Relaxed structures: MgSiN2

Films of MgSiN2 with (110) faces were cut to different thicknesses. Each has the bulk's composition, and bare surfaces. Indices refer to the conventional cell of the ordered crystal (I-42d). The in-plane lattice was held at the bulk's, and all atoms relaxed.

The (110) surface of MgSiN2 (I-42d), 4.9 Å film, relaxed in PBE (VASP):
12
Lattice="5.1961 -0.0001 0 -1.0824 5.0822 0 0 0 16.6776" pbc="T T F"
N 1.337 3.301 6.519
Mg -0.514 2.536 6.664
N 4.197 0.541 6.923
Si 1.596 4.857 6.993
N 1.614 0.525 8.136
Si 5.131 0.052 8.339
Mg 2.108 2.499 8.339
N 3.937 3.394 8.542
Si -0.304 2.509 9.685
N 4.459 0.864 9.754
Mg 1.527 5.056 10.013
N 1.163 3.087 10.158

The (110) surface of MgSiN2 (I-42d), 6.5 Å film, relaxed in PBE (VASP):
16
Lattice="5.1961 -0.0001 0 -1.0824 5.0822 0 0 0 18.3122" pbc="T T F"
N 1.363 3.326 6.499
Mg -0.489 2.563 6.704
N 4.22 0.573 6.946
Si 1.63 4.872 6.998
N 1.646 0.519 8.145
Si 5.158 0.049 8.337
Mg 2.093 2.499 8.257
N 3.973 3.386 8.525
N 4.514 0.845 9.787
Si 4.617 2.59 9.975
Mg 1.552 5.04 10.055
N 1.104 3.06 10.167
Si 2.171 2.331 11.315
N 3.679 3.114 11.366
Mg 0.053 0.022 11.609
N 1.904 0.785 11.813

The (110) surface of MgSiN2 (I-42d), 8.2 Å film, relaxed in PBE (VASP):
20
Lattice="5.1961 -0.0001 0 -1.0824 5.0822 0 0 0 19.9468" pbc="T T F"
N 1.346 3.298 6.501
Mg -0.504 2.53 6.714
N 4.214 0.535 6.943
Si 1.618 4.848 6.981
N 1.633 0.506 8.125
Si 5.149 0.016 8.337
Mg 2.065 2.498 8.291
N 3.964 3.355 8.539
N 4.526 0.809 9.791
Mg 2.589 0.008 9.973
Si 4.631 2.56 9.973
N 1.126 3.028 10.156
N 3.715 3.047 11.407
Si 2.031 2.583 11.61
Mg 0.043 0.001 11.656
N 1.902 0.839 11.822
N 1.329 3.39 13.004
Si 1.766 5.031 12.966
Mg -0.522 2.507 13.233
N 4.308 0.538 13.446

The (110) surface of MgSiN2 (I-42d), 9.8 Å film, relaxed in PBE (VASP):
24
Lattice="5.1961 -0.0001 0 -1.0824 5.0822 0 0 0 21.5814" pbc="T T F"
N 1.363 3.308 6.507
Mg -0.487 2.541 6.713
N 4.23 0.546 6.935
Si 1.633 4.86 6.983
N 1.648 0.52 8.125
Si 5.166 0.028 8.327
Mg 2.083 2.511 8.299
N 3.983 3.369 8.54
N 4.53 0.824 9.774
Mg 2.591 0.019 9.993
Si -0.547 2.574 9.974
N 1.142 3.041 10.168
N 3.74 3.041 11.414
Mg 5.189 0.019 11.589
Si 2.051 2.573 11.607
N 1.932 0.824 11.808
N 1.385 3.369 13.041
Si 2.567 0.028 13.255
Mg -0.515 2.511 13.282
N 4.246 0.519 13.456
N 1.632 0.546 14.647
Si -0.965 4.86 14.599
Mg 2.111 2.541 14.868
N 3.961 3.308 15.074
